Crystal record: LiCoN (Pmn21)

LiCoN was modelled from LiFeN (Pmn21) by replacing Fe by Co.

VASP relaxed the cell in PBEsol, with PBE PAW potentials (Li_sv, N, Co), a 520 eV cutoff, Gaussian smearing of 0.1 eV. A copy was also relaxed with the machine-learned potential SevenNet-0.

Computing times, on virtual CPUs of a shared Intel Xeon server
Method | k-points | One run
PBEsol (VASP) | 13×8×9 | not given
r2SCAN (Quantum ESPRESSO) | 13×8×9 | 5.2 min on 8 CPUs
r2SCAN-L (VASP) | 13×8×9 | not given
HSE06 (VASP) | 8×5×5 | not given
RPA@r2SCAN (VASP) | n/a | not given
SevenNet-0 | n/a | under 1 s on 1 CPU
PBEsol+DMFT (w2dynamics) | 18×12×10 | not given
One run is the wall time to compute the 6-atom cell from scratch, at fixed geometry with those k-points, plus any analysis of its bands, orbitals and charges, which differs between methods. The RPA's time for a cell covers about twenty starts of its program, on the primitive cell and several k-meshes, which count as one run. DMFT's k-points and times are for primitive cells, which can have fewer atoms, and one run covers its bands and all the iterations of its loop.

The properties listed below are for a state with no moment on Co. The density of states is a broadened average over interpolated bands, and can be 20% or more from the value at the Fermi level itself.

Formation energy (eV/atom): PBEsol gives −0.401, SevenNet-0 gives −0.310
Volume per atom (Å³): PBEsol gives 9.25, SevenNet-0 gives 9.56
Bulk modulus (GPa): SevenNet-0 gives 110
Density of states at E_F (states/eV per atom): PBEsol gives 0.48

It has no band gap in PBEsol, and the states at the Fermi level are mainly Co d. Dynamical mean-field theory (PBEsol+DMFT in w2dynamics; U = 8.1 eV and J = 0.88 eV on Co d; a static U of 6 eV on N p) describes the paramagnet at 600 K. Such results depend on U and J, and some true Mott insulators stay metals. The paramagnet is a Fermi liquid. It has a mass enhancement of 1.4 and no large unscreened d moment.

At 0 K, SevenNet-0 finds no imaginary vibration in a supercell of 48 atoms. The RPA's numerical error is about 5 meV per atom in a crystal with a clear gap and 15 in one without, or at times three times that, so it doesn't resolve smaller differences. Its formation energies count from magnetic elements whose own energies can be 0.1 to 0.2 eV per atom off. In RPA@r2SCAN (VASP), at the PBEsol geometry and so with some strain energy, this crystal's formation energy from the elements is −0.170 eV/atom.

{"space_group": "Pmn21 (No. 31)", "abc_angstrom": [2.76, 4.775, 4.212], "angles": [90, 90, 90], "sites": [["Li", "2a", 0, 0.0881, 0.0865], ["N", "2a", 0, 0.7247, 0.3225], ["Co", "2a", 0, 0.4369, 0.6136]]}